Relaxed structures: TaRu2Al

In TaRu2Al, one Ta atom in 8 was replaced by Nb or Mo. All runs used one cell of 32 atoms, in which the atoms and the lattice relaxed.

Nb substituting for Ta in TaRu2Al (P4/mmm), 1 in 8, relaxed in PBE:
{"group": "I4/mmm", "cell": {"a": 8.816, "c": 12.192}, "sites": [["Al", "4d", 0, 0.5, 0.25], ["Al", "4e", 0, 0, 0.2499], ["Al", "8f", 0.25, 0.25, 0.25], ["Nb", "2a", 0, 0, 0], ["Ru", "16n", 0, 0.25, 0.3726], ["Ru", "16n", 0, 0.2503, 0.1275], ["Ta", "2b", 0, 0, 0.5], ["Ta", "4c", 0, 0.5, 0], ["Ta", "8h", 0.25, 0.25, 0]]}

Mo substituting for Ta in TaRu2Al (P4/mmm), 1 in 8, spin-polarized, relaxed in PBE:
{"group": "I4/mmm", "cell": {"a": 8.781, "c": 12.221}, "sites": [["Al", "4d", 0, 0.5, 0.25], ["Al", "4e", 0, 0, 0.2497], ["Al", "8f", 0.25, 0.25, 0.25], ["Mo", "2a", 0, 0, 0], ["Ru", "16n", 0, 0.25, 0.1286], ["Ru", "16n", 0, 0.2504, 0.3727], ["Ta", "2b", 0, 0, 0.5], ["Ta", "4c", 0, 0.5, 0], ["Ta", "8h", 0.2469, 0.2469, 0]]}
